Relaxed structures: KTlCl2

One point defect at a time was put into KTlCl2: Cl vacancy; Tl vacancy; Cu interstitial. The perfect cell has 32 atoms. Its lattice was held, and the atoms relaxed.

KTlCl2 (P4/mmm), relaxed in r2SCAN (VASP):
{"group": "P4/mmm", "cell": {"a": 5.382, "c": 3.803}, "sites": [["Cl", "2e", 0, 0.5, 0.5], ["K", "1a", 0, 0, 0], ["Tl", "1c", 0.5, 0.5, 0]]}

KTlCl2 (P4/mmm), relaxed in PBEsol (VASP):
{"group": "P4/mmm", "cell": {"a": 5.312, "c": 3.75}, "sites": [["Cl", "2e", 0, 0.5, 0.5], ["K", "1a", 0, 0, 0], ["Tl", "1c", 0.5, 0.5, 0]]}

A neutral Cl vacancy in KTlCl2 (P4/mmm), 32-atom cell, relaxed in r2SCAN (VASP):
{"group": "Immm", "cell": {"a": 10.764, "b": 10.764, "c": 15.212}, "sites": [["Cl", "2a", 0, 0, 0], ["Cl", "2b", 0, 0.5, 0.5], ["Cl", "2d", 0, 0.5, 0], ["Cl", "4i", 0, 0, 0.2551], ["Cl", "4j", 0, 0.5, 0.2539], ["Cl", "8k", 0.25, 0.25, 0.25], ["Cl", "8n", 0.2499, 0.2585, 0], ["K", "8m", 0.2381, 0.5, 0.1297], ["K", "8m", 0.2482, 0.5, 0.3763], ["Tl", "8l", 0, 0.2453, 0.3748], ["Tl", "8l", 0, 0.2485, 0.1263]]}

A neutral Cl vacancy in KTlCl2 (P4/mmm), 32-atom cell, relaxed in PBEsol (VASP):
{"group": "Immm", "cell": {"a": 10.623, "b": 10.623, "c": 14.999}, "sites": [["Cl", "2a", 0, 0, 0], ["Cl", "2b", 0, 0.5, 0.5], ["Cl", "2d", 0, 0.5, 0], ["Cl", "4i", 0, 0, 0.2564], ["Cl", "4j", 0, 0.5, 0.2546], ["Cl", "8k", 0.25, 0.25, 0.25], ["Cl", "8n", 0.2483, 0.24, 0.5], ["K", "8m", 0.2393, 0.5, 0.1298], ["K", "8m", 0.2499, 0.5, 0.3765], ["Tl", "8l", 0, 0.2492, 0.1246], ["Tl", "8l", 0, 0.2499, 0.3715]]}

A neutral Tl vacancy in KTlCl2 (P4/mmm), 32-atom cell, relaxed in r2SCAN (VASP):
{"group": "I4/mmm", "cell": {"a": 10.764, "c": 15.212}, "sites": [["Cl", "16n", 0, 0.2499, 0.3776], ["Cl", "16n", 0, 0.2546, 0.1295], ["K", "8f", 0.25, 0.25, 0.25], ["K", "8h", 0.2367, 0.2367, 0], ["Tl", "2b", 0, 0, 0.5], ["Tl", "4c", 0, 0.5, 0], ["Tl", "4d", 0, 0.5, 0.25], ["Tl", "4e", 0, 0, 0.23]]}

A neutral Tl vacancy in KTlCl2 (P4/mmm), 32-atom cell, relaxed in PBEsol (VASP):
{"group": "I4/mmm", "cell": {"a": 10.623, "c": 14.999}, "sites": [["Cl", "16n", 0, 0.2501, 0.3778], ["Cl", "16n", 0, 0.2553, 0.1299], ["K", "8f", 0.25, 0.25, 0.25], ["K", "8h", 0.237, 0.237, 0], ["Tl", "2b", 0, 0, 0.5], ["Tl", "4c", 0, 0.5, 0], ["Tl", "4d", 0, 0.5, 0.25], ["Tl", "4e", 0, 0, 0.2303]]}

A neutral Cu interstitial in KTlCl2 (P4/mmm), 32-atom cell, relaxed in r2SCAN (VASP):
33
Lattice="5.3819 5.3819 7.6058 -5.3819 5.3819 -7.6058 -5.3819 5.3819 7.6058" pbc="T T T"
Tl -2.703 2.762 -3.772
K -5.386 5.413 -3.782
Tl -2.659 8.041 -3.191
Cl -2.714 5.343 -1.841
Cl -5.435 8.094 -1.846
K -0.006 0.033 0.035
K -0.041 5.423 -0.017
Tl -8.086 8.145 0.032
K -5.42 10.802 0.072
Tl -2.721 8.103 0.196
Cl -0.106 2.708 1.931
Cl -2.699 5.394 1.93
Cl -5.415 8.081 1.93
Cl -0.012 8.08 1.93
Cl -8.112 10.745 1.929
Cl -2.699 10.797 1.93
Tl -2.722 8.103 3.665
K -5.421 10.803 3.786
Tl -2.762 13.467 3.834
K -0.043 5.425 3.876
Cl -2.712 5.343 5.701
Cl -5.434 8.093 5.706
Cl 0.039 8.094 5.701
Cl -2.711 10.816 5.706
Cl 2.67 5.435 5.759
Cl -5.343 13.477 5.765
Tl -2.66 8.042 7.05
Tl 2.618 8.086 7.638
K -0.033 10.77 7.64
Cl 0.019 8.112 9.535
Cu -3.318 8.7 9.537
Cl -2.708 10.87 9.536
K -0.031 10.768 11.43

A neutral Cu interstitial in KTlCl2 (P4/mmm), 32-atom cell, relaxed in PBEsol (VASP):
33
Lattice="5.3117 5.3117 7.4994 -5.3117 5.3117 -7.4994 -5.3117 5.3117 7.4994" pbc="T T T"
Tl -2.672 2.726 -3.727
K -5.314 5.353 -3.729
Tl -2.634 7.946 -3.091
Cl -2.679 5.269 -1.807
Cl -5.374 7.99 -1.809
K -0.003 0.042 0.036
K -0.029 5.34 -0.008
Tl -7.984 8.039 0.037
K -5.359 10.67 0.07
Tl -2.686 7.998 0.218
Cl -0.085 2.676 1.903
Cl -2.664 5.325 1.903
Cl -5.349 7.977 1.903
Cl -0.013 7.976 1.903
Cl -8.009 10.616 1.903
Cl -2.665 10.661 1.903
Tl -2.686 7.998 3.589
K -5.359 10.671 3.735
K -0.029 5.34 3.813
Cl -2.679 5.27 5.613
Cl -5.374 7.99 5.615
Cl 0.042 7.991 5.613
Cl -2.678 10.685 5.615
Cl 2.634 5.374 5.69
Cl -5.269 13.303 5.692
Tl -2.634 7.945 6.898
Tl 2.585 7.984 7.537
K -0.042 10.626 7.535
Cl 0.007 8.009 9.402
Cu -3.215 8.527 9.402
Cl -2.676 10.708 9.403
Tl 2.586 7.984 11.272
K -0.042 10.625 11.269
